Relaxed structures: PtNi3

Films of PtNi3 with (311) faces were cut to different thicknesses. Each has the bulk's composition, and bare surfaces. The in-plane lattice was held at the bulk's, and all atoms relaxed.

The (311) surface of PtNi3 (Pm-3m), 4.3 Å film, spin-polarized, relaxed in PBEsol:
16
Lattice="5.0921 0 0 -2.546 8.4442 0 0 0 16.2556" pbc="T T F"
Pt 0 6.397 6.473
Ni 2.546 6.5 6.538
Pt 2.546 4.112 6.995
Ni 0 4.046 7.131
Ni 1.264 1.997 7.161
Ni 3.828 1.997 7.161
Ni -1.29 8.132 7.7
Ni 1.29 8.132 7.7
Ni -1.29 5.686 8.555
Ni 1.29 5.686 8.555
Ni 2.546 1.328 9.125
Ni 1.282 3.376 9.094
Ni 3.81 3.376 9.094
Pt 0 1.261 9.26
Ni 2.546 7.318 9.718
Pt 0 7.421 9.782

The (311) surface of PtNi3 (Pm-3m), 4.3 Å film, spin-polarized, relaxed in r2SCAN:
16
Lattice="5.1233 0 0 -2.5616 8.496 0 0 0 16.2556" pbc="T T F"
Pt 0 6.471 6.386
Ni 2.562 6.586 6.416
Pt 2.562 4.15 6.956
Ni 0 4.079 7.077
Ni 1.278 2.009 7.205
Ni 3.845 2.009 7.205
Ni -1.311 8.111 7.774
Ni 1.311 8.111 7.774
Ni -1.311 5.792 8.482
Ni 1.311 5.792 8.482
Ni 1.283 3.398 9.05
Ni 3.84 3.398 9.05
Ni 2.562 1.328 9.179
Pt 0 1.257 9.3
Ni 2.562 7.317 9.839
Pt 0 7.431 9.869

The (311) surface of PtNi3 (Pm-3m), 5.4 Å film, spin-polarized, relaxed in PBEsol:
20
Lattice="5.0921 0 0 -2.546 8.4442 0 0 0 17.3408" pbc="T T F"
Ni 1.286 1.905 6.634
Ni 3.806 1.905 6.634
Pt 0 6.17 6.579
Ni 2.546 6.265 6.682
Pt 2.546 3.885 7.429
Ni 0 3.848 7.556
Ni -1.267 8.073 7.607
Ni 1.267 8.073 7.607
Pt 0 1.535 8.67
Ni 2.546 1.535 8.67
Ni -1.273 5.757 8.67
Ni 1.273 5.757 8.67
Ni 1.279 3.442 9.734
Ni 3.813 3.442 9.734
Ni 2.546 7.667 9.785
Pt 0 7.629 9.912
Ni 1.286 1.165 10.706
Ni 3.806 1.165 10.706
Ni 0 5.25 10.659
Pt 2.546 5.345 10.762

The (311) surface of PtNi3 (Pm-3m), 5.4 Å film, spin-polarized, relaxed in r2SCAN:
20
Lattice="5.1233 0 0 -2.5616 8.496 0 0 0 17.3408" pbc="T T F"
Ni 1.302 1.917 6.616
Ni 3.822 1.917 6.616
Pt 0 6.197 6.554
Ni 2.562 6.294 6.631
Pt 2.562 3.902 7.38
Ni 0 3.876 7.585
Ni -1.261 8.102 7.587
Ni 1.261 8.102 7.587
Pt 0 1.545 8.67
Ni 2.562 1.545 8.67
Ni -1.281 5.793 8.67
Ni 1.281 5.793 8.67
Ni 1.301 3.484 9.754
Ni 3.823 3.484 9.754
Ni 2.562 7.709 9.755
Pt 0 7.684 9.961
Ni 1.302 1.173 10.725
Ni 3.822 1.173 10.725
Ni 0 5.292 10.709
Pt 2.562 5.388 10.786

The (311) surface of PtNi3 (Pm-3m), 6.5 Å film, spin-polarized, relaxed in PBEsol:
24
Lattice="5.0921 0 0 -2.546 8.4442 0 0 0 18.426" pbc="T T F"
Pt 0 6.157 6.631
Ni 1.268 1.929 6.664
Ni 3.824 1.929 6.664
Ni 2.546 6.256 6.717
Pt 2.546 3.891 7.458
Ni -1.281 8.098 7.527
Ni 1.281 8.098 7.527
Ni 0 3.845 7.586
Pt 0 1.501 8.717
Ni 2.546 1.559 8.695
Ni -1.286 5.735 8.731
Ni 1.286 5.735 8.731
Ni 1.286 3.477 9.695
Ni 3.806 3.477 9.695
Pt 0 7.711 9.709
Ni 2.546 7.652 9.731
Ni 0 5.367 10.84
Ni 1.281 1.113 10.9
Ni 3.811 1.113 10.9
Pt 2.546 5.321 10.968
Ni 2.546 2.955 11.709
Pt 0 3.055 11.795
Ni -1.268 7.283 11.762
Ni 1.268 7.283 11.762

The (311) surface of PtNi3 (Pm-3m), 6.5 Å film, spin-polarized, relaxed in r2SCAN:
24
Lattice="5.1233 0 0 -2.5616 8.496 0 0 0 18.426" pbc="T T F"
Ni 1.292 1.927 6.625
Ni 3.831 1.927 6.625
Pt 0 6.178 6.585
Ni 2.562 6.283 6.679
Pt 2.562 3.884 7.482
Ni -1.283 8.111 7.527
Ni 1.283 8.111 7.527
Ni 0 3.849 7.576
Pt 0 1.489 8.679
Ni 2.562 1.558 8.681
Ni -1.282 5.775 8.708
Ni 1.282 5.775 8.708
Ni 1.282 3.494 9.718
Ni 3.841 3.494 9.718
Ni 2.562 7.71 9.745
Pt 0 7.779 9.747
Ni 1.283 1.157 10.899
Ni 3.84 1.157 10.899
Ni 0 5.42 10.85
Pt 2.562 5.384 10.944
Ni 2.562 2.985 11.747
Pt 0 3.09 11.841
Ni -1.292 7.342 11.801
Ni 1.292 7.342 11.801
